Relaxed structures: Li3Al2GaO6

Films of Li3Al2GaO6 with (10-10) faces were cut to different thicknesses. Each has the bulk's composition, and bare surfaces. Indices refer to the conventional cell of the ordered crystal (P31m). On the hexagonal axes of the simpler crystal in which Ga and Al aren't told apart, (10-10) is of the type {11-20}. The in-plane lattice was held at the bulk's, and all atoms relaxed.

Li3Al2GaO6 (P31m), relaxed in PBE (VASP):
{"group": "P31m", "cell": {"a": 5.359, "c": 5.107}, "sites": [["Al", "2b", "1/3", "2/3", 0.48], ["Ga", "1a", 0, 0, 0.4656], ["Li", "3c", 0, 0.3414, 0.0197], ["O", "1a", 0, 0, 0.1199], ["O", "2b", "1/3", "2/3", 0.1483], ["O", "3c", 0, 0.3467, 0.6058]]}

The (10-10) surface of Li3Al2GaO6 (P31m), 4.6 Å film, relaxed in PBE (VASP):
12
Lattice="5.3586 0 0 0 5.1066 0 0 0 16.2179" pbc="T T F"
O 5.286 0.762 6.404
O 1.741 3.193 6.629
Li 1.657 5.09 6.638
Al 0.218 2.381 6.705
Li 4.433 0.113 8.109
O 2.618 0.684 8.109
Ga 2.708 2.48 8.109
O 4.586 3.072 8.109
Al 0.218 2.381 9.513
O 1.741 3.193 9.589
Li 1.657 5.09 9.579
O 5.286 0.762 9.814

The (10-10) surface of Li3Al2GaO6 (P31m), 9.3 Å film, relaxed in PBE (VASP):
24
Lattice="5.3586 0 0 0 5.1066 0 0 0 20.8586" pbc="T T F"
O 5.282 0.761 6.309
Li 1.631 5.087 6.605
O 1.682 3.21 6.731
Al 0.187 2.341 6.77
Li 4.471 0.083 7.989
O 2.658 0.651 8.033
Ga 2.714 2.429 8.058
O 4.553 3.09 8.113
O 0.004 0.765 9.569
Li 1.798 0.117 9.686
Al 0.036 2.466 9.675
O 1.776 3.094 9.753
O 4.456 3.094 11.106
Li 4.478 0.117 11.172
Al 2.715 2.466 11.184
O 2.683 0.765 11.29
O 1.874 3.09 12.746
O 5.337 0.651 12.825
Ga 0.034 2.429 12.8
Li 1.792 0.083 12.87
Al 2.867 2.341 14.089
O 4.361 3.21 14.128
Li 4.311 5.087 14.253
O 2.603 0.761 14.55

The (10-10) surface of Li3Al2GaO6 (P31m), 13.9 Å film, relaxed in PBE (VASP):
36
Lattice="5.3586 0 0 0 5.1066 0 0 0 25.4993" pbc="T T F"
O 5.262 0.777 6.292
Li 1.613 5.099 6.568
Al 0.166 2.347 6.785
O 1.654 3.226 6.751
Li 4.454 0.087 7.964
O 2.645 0.657 7.988
Ga 2.693 2.432 8.067
O 4.533 3.099 8.135
O 0.002 0.77 9.537
Li 1.793 0.106 9.629
Al 0.03 2.466 9.679
O 1.766 3.094 9.77
Li 4.481 0.102 11.126
O 2.705 0.74 11.175
Al 2.703 2.437 11.202
O 4.457 3.08 11.154
Li 1.871 0.085 12.75
O 0.026 0.605 12.75
Ga 0.036 2.374 12.75
O 1.891 3.072 12.75
O 2.705 0.74 14.325
Al 2.703 2.437 14.298
O 4.457 3.08 14.345
Li 4.481 0.102 14.373
O 1.766 3.094 15.729
Al 0.03 2.466 15.821
Li 1.793 0.106 15.87
O 0.002 0.77 15.962
Ga 2.693 2.432 17.433
O 4.533 3.099 17.365
Li 4.454 0.087 17.535
O 2.645 0.657 17.511
Al 0.166 2.347 18.715
O 1.654 3.226 18.748
Li 1.613 5.099 18.931
O 5.262 0.777 19.207
